Relaxed structures: Y2Ge3N4O3

The outermost plane of N on both faces of a (100) film of Y2Ge3N4O3 was replaced by P, As or Sb. The film has 24 atoms in its cell. They relaxed, at the in-plane lattice that an earlier step gave it.

A (100) film of Y2Ge3N4O3, about 8 Å thick (on the ordered crystal's own axes), relaxed in PBEsol:
24
Lattice="7.824 0 0 0 5.0534 0 0 0 19.5361" pbc="T T F"
N 2.755 0.683 6.425
O 7.165 1.644 6.86
Ge 6.607 0.033 6.993
Y 1.683 2.36 6.968
N 5.285 4.096 7.499
O 0.139 4.086 7.59
Ge 3.709 0.029 7.756
N 2.653 3.813 8.665
O 1.115 1.454 8.98
N 4.241 1.224 9.139
Y 6.538 2.635 9.056
Ge 1.142 4.728 9.057
N 0.329 3.829 10.397
Ge 5.054 0.325 10.479
Y 2.626 2.418 10.48
O 5.027 3.6 10.556
N 6.565 1.241 10.871
Ge 7.621 5.025 11.781
O 4.051 0.967 11.946
N 1.373 0.957 12.038
Ge 2.695 5.021 12.543
Y 5.595 2.693 12.569
O 3.253 3.41 12.676
N 6.667 4.371 13.111

A (100) film of Y2Ge3N4O3, about 8 Å thick (on the ordered crystal's own axes), relaxed in r2SCAN:
24
Lattice="7.824 0 0 0 5.0534 0 0 0 19.5361" pbc="T T F"
N 2.794 0.696 6.417
O 7.154 1.621 6.823
Y 1.692 2.366 6.924
Ge 6.607 0.017 6.959
N 5.286 4.107 7.493
O 0.136 4.095 7.575
Ge 3.716 0.032 7.76
N 2.644 3.827 8.647
O 1.102 1.441 8.958
Ge 1.132 4.727 9.035
Y 6.528 2.624 9.06
N 4.242 1.208 9.153
N 0.33 3.845 10.383
Ge 5.044 0.327 10.501
Y 2.616 2.43 10.476
O 5.014 3.612 10.578
N 6.556 1.227 10.889
Ge 7.628 5.021 11.777
N 1.373 0.946 12.043
O 4.048 0.959 11.961
Y 5.604 2.687 12.612
Ge 2.695 5.037 12.577
O 3.242 3.433 12.713
N 6.706 4.357 13.119

A (100) film of Y2Ge3N4O3, about 8 Å thick (on the ordered crystal's own axes), with P for the outermost N, relaxed in PBEsol:
24
Lattice="7.824 0 0 0 5.0534 0 0 0 19.6861" pbc="T T F"
P 2.391 0.108 5.858
Ge 6.856 5.017 6.795
O 7.209 1.667 7.063
Y 1.577 2.495 7.112
N 5.406 4.208 7.493
Ge 3.744 4.997 7.754
O 0.101 4.033 7.949
N 2.665 3.841 8.803
N 4.279 1.252 9.026
Y 6.471 2.617 9.049
O 1.188 1.444 9.091
Ge 1.147 4.736 9.305
Ge 5.059 0.317 10.381
Y 2.559 2.437 10.637
O 5.1 3.609 10.595
N 0.367 3.802 10.66
N 6.577 1.212 10.884
O 4.013 1.02 11.738
Ge 7.656 0.056 11.933
N 1.494 0.845 12.193
Y 5.489 2.558 12.575
O 3.297 3.386 12.623
Ge 2.944 0.037 12.891
P 6.303 4.945 13.829

A (100) film of Y2Ge3N4O3, about 8 Å thick (on the ordered crystal's own axes), with P for the outermost N, relaxed in r2SCAN:
24
Lattice="7.824 0 0 0 5.0534 0 0 0 19.6861" pbc="T T F"
P 2.467 0.137 5.831
Ge 6.814 5.008 6.808
O 7.189 1.64 7.045
Y 1.586 2.508 7.06
N 5.389 4.188 7.493
Ge 3.747 5 7.756
O 0.097 4.046 7.918
N 2.656 3.849 8.78
N 4.291 1.227 9.045
O 1.179 1.437 9.071
Y 6.476 2.609 9.059
Ge 1.142 4.738 9.272
Ge 5.054 0.316 10.415
Y 2.564 2.444 10.627
O 5.091 3.617 10.615
N 0.379 3.826 10.641
N 6.568 1.204 10.906
O 4.009 1.007 11.768
Ge 7.659 0.053 11.93
N 1.477 0.865 12.193
Y 5.498 2.546 12.626
O 3.277 3.413 12.641
Ge 2.902 0.045 12.878
P 6.379 4.916 13.855

A (100) film of Y2Ge3N4O3, about 8 Å thick (on the ordered crystal's own axes), with As for the outermost N, relaxed in PBEsol:
24
Lattice="7.824 0 0 0 5.0534 0 0 0 19.6861" pbc="T T F"
As 2.229 0.016 5.701
Ge 6.955 4.983 6.713
O 7.234 1.643 7.093
Y 1.545 2.457 7.165
N 5.433 4.2 7.371
Ge 3.773 4.962 7.726
O 0.088 4.025 8.011
N 2.674 3.834 8.803
N 4.317 1.242 8.963
Y 6.431 2.601 9
O 1.2 1.427 9.126
Ge 1.155 4.723 9.337
Ge 5.067 0.33 10.35
O 5.112 3.626 10.56
Y 2.519 2.453 10.686
N 0.405 3.811 10.723
N 6.586 1.22 10.883
O 4 1.029 11.675
Ge 7.685 0.091 11.96
N 1.521 0.853 12.315
Y 5.457 2.597 12.521
O 3.322 3.411 12.593
Ge 3.043 0.07 12.974
As 6.141 5.037 13.985

A (100) film of Y2Ge3N4O3, about 8 Å thick (on the ordered crystal's own axes), with As for the outermost N, relaxed in r2SCAN:
24
Lattice="7.824 0 0 0 5.0534 0 0 0 19.6861" pbc="T T F"
As 2.297 0.037 5.674
Ge 6.922 4.972 6.714
O 7.213 1.619 7.082
Y 1.542 2.465 7.122
N 5.416 4.183 7.356
Ge 3.778 4.961 7.726
O 0.083 4.039 7.99
N 2.668 3.838 8.778
N 4.334 1.217 8.974
Y 6.424 2.597 9.001
O 1.2 1.416 9.109
Ge 1.154 4.722 9.307
Ge 5.066 0.331 10.379
O 5.112 3.637 10.577
Y 2.512 2.456 10.685
N 0.422 3.836 10.712
N 6.58 1.216 10.908
O 3.995 1.015 11.696
Ge 7.69 0.093 11.96
N 1.504 0.87 12.33
Y 5.454 2.588 12.564
O 3.301 3.435 12.604
Ge 3.01 0.082 12.972
As 6.209 5.017 14.012

A (100) film of Y2Ge3N4O3, about 8 Å thick (on the ordered crystal's own axes), with Sb for the outermost N, relaxed in PBEsol:
24
Lattice="7.824 0 0 0 5.0534 0 0 0 19.6861" pbc="T T F"
Sb 3.783 0.544 5.579
Ge 6.372 0.242 6.744
Y 1.348 2.49 6.949
O 7.025 1.923 6.99
O 0.317 4.517 7.032
Ge 3.846 0.001 8.116
N 5.636 4.534 8.232
N 2.493 3.819 8.525
Ge 0.952 4.767 8.847
O 1.032 1.485 8.873
Y 6.238 2.515 9.135
N 3.991 1.238 9.552
N 0.079 3.815 10.134
Y 2.326 2.538 10.551
Ge 4.864 0.286 10.839
O 4.944 3.569 10.813
N 6.405 1.235 11.161
N 1.724 0.519 11.454
Ge 7.758 5.052 11.57
O 4.229 0.536 12.654
Y 5.26 2.563 12.737
O 3.113 3.13 12.696
Ge 2.46 4.811 12.942
Sb 7.695 4.509 14.108

A (100) film of Y2Ge3N4O3, about 8 Å thick (on the ordered crystal's own axes), with Sb for the outermost N, relaxed in r2SCAN:
24
Lattice="7.824 0 0 0 5.0534 0 0 0 19.6861" pbc="T T F"
Sb 3.786 0.543 5.562
Ge 6.37 0.231 6.731
Y 1.366 2.488 6.918
O 7.026 1.894 6.972
O 0.298 4.504 7.035
Ge 3.847 5.052 8.111
N 5.621 4.515 8.194
N 2.492 3.831 8.516
Ge 0.949 4.765 8.827
O 1.035 1.47 8.856
Y 6.244 2.518 9.136
N 3.998 1.216 9.558
N 0.086 3.837 10.128
Y 2.332 2.535 10.55
O 4.947 3.583 10.83
Ge 4.861 0.289 10.86
N 6.404 1.222 11.17
N 1.709 0.538 11.493
Ge 7.759 0.001 11.575
O 4.21 0.549 12.651
O 3.114 3.159 12.715
Y 5.278 2.565 12.768
Ge 2.458 4.822 12.955
Sb 7.698 4.51 14.124
